Orthorhombic HfGe2WO8 from first principles

HfGe2WO8 was modelled from SnGe2SiO8 (Cmm2; itself made from GeO2 by substitution) by replacing Si by W, then replacing Sn by Hf.

Method
VASP relaxed the cell in PBEsol, with PBE PAW potentials (O, Ge_d, Hf_pv, W_sv), a 520 eV cutoff, Gaussian smearing of 0.1 eV. A copy was also relaxed with the machine-learned potential MACE-MPA-0.

Computing times, on virtual CPUs of a shared server
Method | k-points | One run
PBEsol (VASP) | 7×7×5 | 4.9 min on 1 CPU
MACE-MPA-0 | n/a | under 1 s on 1 CPU
One run is the wall time to compute the 12-atom cell from scratch, at fixed geometry with those k-points, plus any analysis of its bands, orbitals and charges, which differs between methods.

The density of states is a broadened average over interpolated bands, and can be 20% or more from the value at the Fermi level itself.

Structure
data_HfGe2WO8
_symmetry_space_group_name_H-M 'Cmm2'
_symmetry_Int_Tables_number 35
_cell_length_a 6.452
_cell_length_b 6.458
_cell_length_c 6.208
_cell_angle_alpha 90
_cell_angle_beta 90
_cell_angle_gamma 90
loop_
_atom_site_label
_atom_site_fract_x
_atom_site_fract_y
_atom_site_fract_z
O1 0.3027 0 0.0119
O2 0 0.1955 0.2472
O3 0.3012 0 0.4837
O4 0 0.1842 0.758
W1 0 0 0.4985
Ge1 0 0.5 0.2386
Ge2 0 0 0.0094
Hf1 0 0.5 0.7519

Properties
Property | Method and value
Formation energy (eV/atom) | PBEsol gives −2.194
Volume per atom (Å³) | PBEsol gives 10.78, MACE-MPA-0 gives 11.09
Bulk modulus (GPa) | MACE-MPA-0 gives 186
Density of states within 0.4 eV of E_F (states/eV per atom) | PBEsol gives 0.23

It has no band gap in PBEsol.

Stability
At 0 K, MACE-MPA-0 finds no imaginary vibration in a supercell of 48 atoms.